Computed properties of SnPb5Se3TeS2 (Cm)

This crystal was built from SnGe5Se3Te3 (Cm; itself made from Ge2SeTe by substitution) by replacing 66.7% of the Te by S in an ordered pattern, then replacing Ge by Pb.

Method
The geometry is from PBEsol (GPAW, 550 eV cutoff) under symmetry constraints. Single-point runs followed with the hybrid HSE06 (VASP) and r2SCAN (VASP).

Computing times, on virtual CPUs of a shared Intel Xeon server
Method | k-points | One run
PBEsol (GPAW) | 8×8×3 | 6.2 min on 8 CPUs
r2SCAN (VASP) | 8×8×3 | not given
r2SCAN-L (VASP) | 8×8×3 | not given
HSE06 (VASP) | 4×4×2 | not given
One run is the wall time to compute the 12-atom cell from scratch, at fixed geometry with those k-points, plus any analysis of its bands, orbitals and charges, which differs between methods. Semilocal runs correct the energies, forces and stresses of HSE06 (VASP) for a coarse k-mesh, and a single run's time leaves them out.

Spin-orbit coupling is left out of the properties listed below, though the crystal holds Pb and Te. The formation energy's elemental references include the S8 molecule. The HSE06 k-mesh is coarse, which can put its gap about 0.1 eV off.

Structure
data_SnPb5Se3TeS2
_symmetry_space_group_name_H-M 'Cm'
_symmetry_Int_Tables_number 8
_cell_length_a 14.176
_cell_length_b 4.283
_cell_length_c 12.173
_cell_angle_alpha 90
_cell_angle_beta 115.04
_cell_angle_gamma 90
loop_
_atom_site_label
_atom_site_fract_x
_atom_site_fract_y
_atom_site_fract_z
Pb1 0.0148 0 0.7684
Pb2 0.3466 0 0.9303
Pb3 0.3181 0 0.4027
Pb4 0.653 0 0.575
Pb5 0.6648 0 0.0893
Se1 0.6794 0 0.8387
Se2 0.9868 0 0.4838
Se3 0.3376 0 0.1669
Sn1 0.0019 0 0.2546
S1 0.0082 0 0.9994
Te1 0.3339 0 0.664
S2 0.655 0 0.3269

Sn has 3 S at 2.91 to 3.15 and 3 Se at 2.89 to 3.01 Å.

Properties
Property | Method and value
Band gap (eV) | PBEsol gives 0.19, HSE06 gives 0.56, r2SCAN gives 0.42
Formation energy (eV/atom) | PBEsol gives −0.476
Volume per atom (Å³) | PBEsol gives 27.90

The PBEsol gap is so narrow that the bands may be crossed or inverted. The machine-learned potential PET-MAD-S 1.6 has no result, as it relaxes the parent to another structure.